Computed properties of MoAu2 (Fd-3m)

MoAu2 was derived from MoNi2 (Fd-3m) by replacing Ni by Au.

How was it computed?
Structure relaxed by r2SCAN in our DFT code. Relaxed separately: PBEsol (our DFT code).

Computing times, on virtual CPUs of a shared AMD EPYC server
Method | k-points | One run
r2SCAN (our DFT code) | 9×9×9 | 37 s on 1 CPU
PBEsol (our DFT code) | 9×9×9 | 24 s on 1 CPU
r2SCAN-L (VASP) | 9×9×9 | not given
MS2 (GPAW) | 9×9×9 | not given
HSE06 (our DFT code) | 7×7×7 | 55 s on 6 CPUs
HSEsol+SOC (our DFT code) | 7×7×7 | 2.8 min on 16 CPUs
One run is the wall time to compute the 6-atom cell from scratch, at fixed geometry with those k-points, plus any analysis of its bands, orbitals and charges, which differs between methods.

A machine-learned potential finds that this structure, once disturbed, distorts and gains at least 403 meV per atom. The plasma energy is the unscreened one, from the bands' slopes on the Fermi surface, which was sampled on a fine grid of its own, and not on the k-mesh. It is not the plasmon's energy, which is shifted by transitions between bands. Among metals that have been measured, Drude fits to optical data mostly come within 10% of such values for simple and noble metals. They are up to about 40% lower for transition metals and their compounds, and lower still for strongly correlated ones. Spin-orbit coupling can matter with Au: in tests on metals with 5d elements, it lowered the plasma energy by 5% typically and 17% at most. The product ρλ of resistivity and mean free path follows from the Fermi surface alone, which was sampled on a fine grid of its own, and not on the k-mesh. It assumes one mean free path λ for all electrons, and gives neither ρ nor λ by itself. The smaller it is, the less resistivity a thin film's or wire's surfaces add. As a guide to real films it is rough: among metals that have been measured, fits to resistivity against thickness match it for some, and are larger for most, at times tenfold. Spin-orbit coupling can matter with Au: in tests on W and Pt, it raised ρλ by 10 to 25%.

Where are the atoms?
The crystal is cubic (Fd-3m). Its primitive cell in POSCAR format:
MoAu2
1.0
0 3.7411 3.7411
3.7411 0 3.7411
3.7411 3.7411 0
Au Mo
4 2
Direct
0.125 0.125 0.125
0.625 0.125 0.125
0.125 0.125 0.625
0.125 0.625 0.125
0.75 0.75 0.75
0.5 0.5 0.5

What does the calculation predict?
Formation energy (eV/atom): r2SCAN gives 0.736, PBEsol gives 0.676
Volume per atom (Å³): r2SCAN gives 17.45, PBEsol gives 17.10
Drude plasma energy (mean over directions), in eV: r2SCAN gives 4.28, PBEsol gives 4.28
Resistivity times mean free path, ρλ (mean over directions), in 10⁻¹⁶ Ω m²: r2SCAN gives 9.98, PBEsol gives 9.97

It has no band gap in r2SCAN, and the states at the Fermi level are mainly Mo d and Au d. It has none in HSE06 or HSEsol+SOC either.

What is known of its stability?
At 0 K, PBEsol finds it unstable against strain. In r2SCAN it is unstable against its elements.